Relaxed structures: PtAg2

Films of PtAg2 were cut with (001) or (100) faces. Each has the bulk's composition, and bare surfaces. Indices refer to the conventional cell of the ordered crystal (P2/m). On the cubic axes of the simpler crystal in which Ag and Pt aren't told apart, (001) is of the type {211} and (100) is of the type {111}. The in-plane lattice was held at the bulk's, and all atoms relaxed.

PtAg2 (P2/m), relaxed in r2SCAN+SOC:
{"group": "P2/m", "cell": {"a": 7.01, "b": 2.819, "c": 9.983, "beta": 90.79}, "sites": [["Ag", "2m", 0.3302, 0, 0.3298], ["Ag", "2m", 0.3501, 0, 0.8375], ["Ag", "2n", 0.0099, 0.5, 0.7494], ["Ag", "2n", 0.3317, 0.5, 0.5813], ["Pt", "1a", 0, 0, 0], ["Pt", "1c", 0, 0, 0.5], ["Pt", "2n", 0.3148, 0.5, 0.0803]]}

The (001) surface of PtAg2 (P2/m), 12.3 Å film, relaxed in r2SCAN:
15
Lattice="7.0215 0 0 0 2.8251 0 0 0 24.4744" pbc="T T F"
Ag 4.82 1.413 6.517
Pt 0.005 0 7.384
Ag 2.327 1.413 7.896
Ag 4.629 0 8.968
Ag 0.024 1.413 9.778
Ag 2.386 0 10.576
Pt 4.715 1.413 11.463
Pt 6.921 0 12.237
Pt 2.105 1.413 13.011
Ag 4.434 0 13.898
Ag 6.796 1.413 14.696
Ag 2.191 0 15.507
Ag 4.492 1.413 16.579
Pt 6.814 0 17.091
Ag 1.999 1.413 17.957

The (001) surface of PtAg2 (P2/m), 12.3 Å film, relaxed in PBEsol:
15
Lattice="6.9285 0 0 0 2.8009 0 0 0 24.4744" pbc="T T F"
Ag 4.705 1.4 6.572
Pt 6.896 0 7.421
Ag 2.261 1.4 7.953
Ag 4.538 0 9.002
Ag 6.905 1.4 9.8
Ag 2.307 0 10.569
Pt 4.612 1.4 11.485
Pt 6.829 0 12.237
Pt 2.117 1.4 12.989
Ag 4.422 0 13.905
Ag 6.753 1.4 14.674
Ag 2.191 0 15.473
Ag 4.468 1.4 16.522
Pt 6.762 0 17.053
Ag 2.024 1.4 17.902

The (001) surface of PtAg2 (P2/m), 12.3 Å film, relaxed in r2SCAN+SOC:
15
Lattice="7.0114 0 0 0 2.8189 0 0 0 24.4744" pbc="T T F"
Ag 4.795 1.409 6.507
Pt 7.001 0 7.376
Ag 2.311 1.409 7.886
Ag 4.609 0 8.964
Ag 0.008 1.409 9.774
Ag 2.37 0 10.568
Pt 4.697 1.409 11.47
Pt 6.911 0 12.237
Pt 2.113 1.409 13.004
Ag 4.44 0 13.907
Ag 6.801 1.409 14.7
Ag 2.2 0 15.51
Ag 4.499 1.409 16.588
Pt 6.82 0 17.099
Ag 2.014 1.409 17.967

The (100) surface of PtAg2 (P2/m), 13.9 Å film, relaxed in r2SCAN:
24
Lattice="2.8251 0 0 0 9.9663 0 0 0 24.7226" pbc="T T F"
Ag 0 1.536 6.378
Ag 1.413 4.093 6.489
Ag 0 6.666 6.473
Pt 1.413 9.106 6.751
Ag 1.413 2.393 8.774
Pt 0 4.882 8.809
Ag 1.413 7.344 8.919
Pt 0 9.882 8.926
Pt 1.413 0.692 11.122
Ag 0 3.18 11.156
Ag 1.413 5.666 11.168
Ag 0 8.206 11.289
Ag 0 1.548 13.434
Ag 1.413 4.089 13.554
Ag 0 6.575 13.567
Pt 1.413 9.063 13.6
Ag 1.413 2.411 15.803
Pt 0 9.839 15.796
Pt 0 4.872 15.913
Ag 1.413 7.361 15.949
Pt 1.413 0.649 17.971
Ag 0 3.088 18.249
Ag 1.413 5.661 18.233
Ag 0 8.218 18.344

The (100) surface of PtAg2 (P2/m), 13.9 Å film, relaxed in PBEsol:
24
Lattice="2.8009 0 0 0 9.8725 0 0 0 24.7226" pbc="T T F"
Ag 0 1.511 6.466
Ag 0 6.578 6.543
Ag 1.4 4.035 6.556
Pt 1.4 9.001 6.792
Ag 1.4 2.356 8.827
Pt 0 4.822 8.851
Ag 1.4 7.262 8.946
Pt 0 9.776 8.963
Pt 1.4 0.67 11.163
Ag 0 3.143 11.173
Ag 1.4 5.606 11.184
Ag 0 8.108 11.277
Ag 0 1.555 13.445
Ag 1.4 4.057 13.539
Ag 0 6.52 13.55
Pt 1.4 8.992 13.56
Ag 1.4 2.401 15.777
Pt 0 9.759 15.759
Pt 0 4.841 15.871
Ag 1.4 7.307 15.896
Pt 1.4 0.662 17.93
Ag 0 3.085 18.18
Ag 1.4 5.627 18.167
Ag 0 8.152 18.257

The (100) surface of PtAg2 (P2/m), 13.9 Å film, relaxed in r2SCAN+SOC:
24
Lattice="2.8189 0 0 0 9.9824 0 0 0 24.7226" pbc="T T F"
Ag 0 1.533 6.38
Ag 1.409 4.093 6.49
Ag 0 6.671 6.476
Pt 1.409 9.118 6.758
Ag 1.409 2.389 8.777
Pt 0 4.881 8.809
Ag 1.409 7.345 8.919
Pt 0 9.889 8.932
Pt 1.409 0.681 11.132
Ag 0 3.179 11.156
Ag 1.409 5.667 11.168
Ag 0 8.209 11.286
Ag 0 1.562 13.436
Ag 1.409 4.103 13.555
Ag 0 6.592 13.567
Pt 1.409 9.09 13.591
Ag 1.409 2.425 15.803
Pt 0 9.864 15.79
Pt 0 4.89 15.914
Ag 1.409 7.382 15.945
Pt 1.409 0.653 17.965
Ag 0 3.099 18.246
Ag 1.409 5.677 18.233
Ag 0 8.237 18.343
